Relaxed structures: Y3CuZn2

In Y3CuZn2, a fraction x of the Zn atoms was replaced by Ag. Every composition used one cell of 12 atoms with 4 of these sites, and the atoms and the lattice relaxed.

Y3CuZn2 (P4/mmm), relaxed in r2SCAN (our DFT code) (doubtful: the k-mesh, or the interpolation on it, may be too coarse):
{"group": "P4/mmm", "cell": {"a": 3.526, "c": 10.618}, "sites": [["Cu", "1d", 0.5, 0.5, 0.5], ["Y", "1a", 0, 0, 0], ["Y", "2g", 0, 0, 0.3396], ["Zn", "2h", 0.5, 0.5, 0.167]]}

Y3CuZn2 (P4/mmm), relaxed in vdW-DF3-opt1 (Quantum ESPRESSO) (doubtful: the k-mesh, or the interpolation on it, may be too coarse):
{"group": "P4/mmm", "cell": {"a": 3.477, "c": 10.475}, "sites": [["Cu", "1d", 0.5, 0.5, 0.5], ["Y", "1a", 0, 0, 0], ["Y", "2g", 0, 0, 0.3392], ["Zn", "2h", 0.5, 0.5, 0.1671]]}

Y3CuZn2 (P4/mmm), relaxed in r2SCAN+D3(BJ) (our DFT code) (doubtful: the k-mesh, or the interpolation on it, may be too coarse):
{"group": "P4/mmm", "cell": {"a": 3.501, "c": 10.548}, "sites": [["Cu", "1d", 0.5, 0.5, 0.5], ["Y", "1a", 0, 0, 0], ["Y", "2g", 0, 0, 0.3396], ["Zn", "2h", 0.5, 0.5, 0.1669]]}

Y3CuZn2 (P4/mmm), relaxed in HSEsol (our DFT code) (doubtful: the k-mesh, or the interpolation on it, may be too coarse):
{"group": "P4/mmm", "cell": {"a": 3.51, "c": 10.582}, "sites": [["Cu", "1d", 0.5, 0.5, 0.5], ["Y", "1a", 0, 0, 0], ["Y", "2g", 0, 0, 0.3394], ["Zn", "2h", 0.5, 0.5, 0.1665]]}

Y6Cu2Zn3Ag (I4mm), relaxed in PBEsol (our DFT code) (doubtful: the k-mesh, or the interpolation on it, may be too coarse):
{"group": "I4mm", "cell": {"a": 4.931, "c": 21.152}, "sites": [["Ag", "2a", 0, 0, 0.0832], ["Cu", "2a", 0, 0, 0.2526], ["Cu", "2a", 0, 0, 0.7506], ["Y", "4b", 0, 0.5, 0.1716], ["Y", "4b", 0, 0.5, 0.3305], ["Y", "4b", 0, 0.5, 0.4979], ["Zn", "2a", 0, 0, 0.415], ["Zn", "2a", 0, 0, 0.5841], ["Zn", "2a", 0, 0, 0.9147]]}

Y6Cu2Zn3Ag (I4mm), relaxed in r2SCAN+D3(BJ) (our DFT code) (doubtful: the k-mesh, or the interpolation on it, may be too coarse):
{"group": "I4mm", "cell": {"a": 4.955, "c": 21.267}, "sites": [["Ag", "2a", 0, 0, 0.0831], ["Cu", "2a", 0, 0, 0.2525], ["Cu", "2a", 0, 0, 0.7508], ["Y", "4b", 0, 0.5, 0.1716], ["Y", "4b", 0, 0.5, 0.3303], ["Y", "4b", 0, 0.5, 0.4981], ["Zn", "2a", 0, 0, 0.415], ["Zn", "2a", 0, 0, 0.5841], ["Zn", "2a", 0, 0, 0.9148]]}

Y3CuZnAg (I4/mmm), relaxed in PBEsol (our DFT code) (doubtful: the k-mesh, or the interpolation on it, may be too coarse):
{"group": "I4/mmm", "cell": {"a": 4.964, "c": 21.1}, "sites": [["Ag", "4e", 0, 0, 0.3343], ["Cu", "2a", 0, 0, 0], ["Cu", "2b", 0, 0, 0.5], ["Y", "4d", 0, 0.5, 0.25], ["Y", "8g", 0, 0.5, 0.0789], ["Zn", "4e", 0, 0, 0.1644]]}

Y3CuZnAg (I4/mmm), relaxed in vdW-DF3-opt1 (Quantum ESPRESSO) (doubtful: the k-mesh, or the interpolation on it, may be too coarse):
{"group": "I4/mmm", "cell": {"a": 4.96, "c": 21.076}, "sites": [["Ag", "4e", 0, 0, 0.3343], ["Cu", "2a", 0, 0, 0], ["Cu", "2b", 0, 0, 0.5], ["Y", "4d", 0, 0.5, 0.25], ["Y", "8g", 0, 0.5, 0.0789], ["Zn", "4e", 0, 0, 0.1644]]}

Y3CuZnAg (I4/mmm), relaxed in r2SCAN+D3(BJ) (our DFT code) (doubtful: the k-mesh, or the interpolation on it, may be too coarse):
{"group": "I4/mmm", "cell": {"a": 4.984, "c": 21.226}, "sites": [["Ag", "4e", 0, 0, 0.3344], ["Cu", "2a", 0, 0, 0], ["Cu", "2b", 0, 0, 0.5], ["Y", "4d", 0, 0.5, 0.25], ["Y", "8g", 0, 0.5, 0.0789], ["Zn", "4e", 0, 0, 0.1645]]}

Y3CuZnAg (I4/mmm), relaxed in HSEsol (our DFT code) (doubtful: the k-mesh, or the interpolation on it, may be too coarse):
{"group": "I4/mmm", "cell": {"a": 4.995, "c": 21.266}, "sites": [["Ag", "4e", 0, 0, 0.3339], ["Cu", "2a", 0, 0, 0], ["Cu", "2b", 0, 0, 0.5], ["Y", "4d", 0, 0.5, 0.25], ["Y", "8g", 0, 0.5, 0.0793], ["Zn", "4e", 0, 0, 0.1646]]}

Y3CuZnAg (I4/mmm), relaxed in HSE06 (our DFT code) (doubtful: the k-mesh, or the interpolation on it, may be too coarse):
{"group": "I4/mmm", "cell": {"a": 5.056, "c": 21.536}, "sites": [["Ag", "4e", 0, 0, 0.3339], ["Cu", "2a", 0, 0, 0], ["Cu", "2b", 0, 0, 0.5], ["Y", "4d", 0, 0.5, 0.25], ["Y", "8g", 0, 0.5, 0.0793], ["Zn", "4e", 0, 0, 0.1647]]}

Y6Cu2ZnAg3 (I4mm), relaxed in r2SCAN+D3(BJ) (our DFT code) (doubtful: the k-mesh, or the interpolation on it, may be too coarse):
{"group": "I4mm", "cell": {"a": 4.987, "c": 21.356}, "sites": [["Ag", "2a", 0, 0, 0.0845], ["Ag", "2a", 0, 0, 0.4145], ["Ag", "2a", 0, 0, 0.5852], ["Cu", "2a", 0, 0, 0.2498], ["Cu", "2a", 0, 0, 0.752], ["Y", "4b", 0, 0.5, 0.1725], ["Y", "4b", 0, 0.5, 0.329], ["Y", "4b", 0, 0.5, 0.4985], ["Zn", "2a", 0, 0, 0.914]]}

Y3CuAg2 (P4/mmm), relaxed in r2SCAN (our DFT code) (doubtful: the k-mesh, or the interpolation on it, may be too coarse):
{"group": "P4/mmm", "cell": {"a": 3.556, "c": 10.818}, "sites": [["Ag", "2h", 0.5, 0.5, 0.1711], ["Cu", "1d", 0.5, 0.5, 0.5], ["Y", "1a", 0, 0, 0], ["Y", "2g", 0, 0, 0.3437]]}

Y3CuAg2 (P4/mmm), relaxed in PBEsol (our DFT code) (doubtful: the k-mesh, or the interpolation on it, may be too coarse):
{"group": "P4/mmm", "cell": {"a": 3.513, "c": 10.704}, "sites": [["Ag", "2h", 0.5, 0.5, 0.1711], ["Cu", "1d", 0.5, 0.5, 0.5], ["Y", "1a", 0, 0, 0], ["Y", "2g", 0, 0, 0.3437]]}

Y3CuAg2 (P4/mmm), relaxed in vdW-DF3-opt1 (Quantum ESPRESSO) (doubtful: the k-mesh, or the interpolation on it, may be too coarse):
{"group": "P4/mmm", "cell": {"a": 3.514, "c": 10.701}, "sites": [["Ag", "2h", 0.5, 0.5, 0.1711], ["Cu", "1d", 0.5, 0.5, 0.5], ["Y", "1a", 0, 0, 0], ["Y", "2g", 0, 0, 0.344]]}

Y3CuAg2 (P4/mmm), relaxed in r2SCAN+D3(BJ) (our DFT code) (doubtful: the k-mesh, or the interpolation on it, may be too coarse):
{"group": "P4/mmm", "cell": {"a": 3.531, "c": 10.744}, "sites": [["Ag", "2h", 0.5, 0.5, 0.1712], ["Cu", "1d", 0.5, 0.5, 0.5], ["Y", "1a", 0, 0, 0], ["Y", "2g", 0, 0, 0.3437]]}

Y3CuAg2 (P4/mmm), relaxed in HSEsol (our DFT code) (doubtful: the k-mesh, or the interpolation on it, may be too coarse):
{"group": "P4/mmm", "cell": {"a": 3.536, "c": 10.756}, "sites": [["Ag", "2h", 0.5, 0.5, 0.1706], ["Cu", "1d", 0.5, 0.5, 0.5], ["Y", "1a", 0, 0, 0], ["Y", "2g", 0, 0, 0.3425]]}

Y3CuAg2 (P4/mmm), relaxed in HSE06 (our DFT code) (doubtful: the k-mesh, or the interpolation on it, may be too coarse):
{"group": "P4/mmm", "cell": {"a": 3.578, "c": 10.896}, "sites": [["Ag", "2h", 0.5, 0.5, 0.1704], ["Cu", "1d", 0.5, 0.5, 0.5], ["Y", "1a", 0, 0, 0], ["Y", "2g", 0, 0, 0.3423]]}
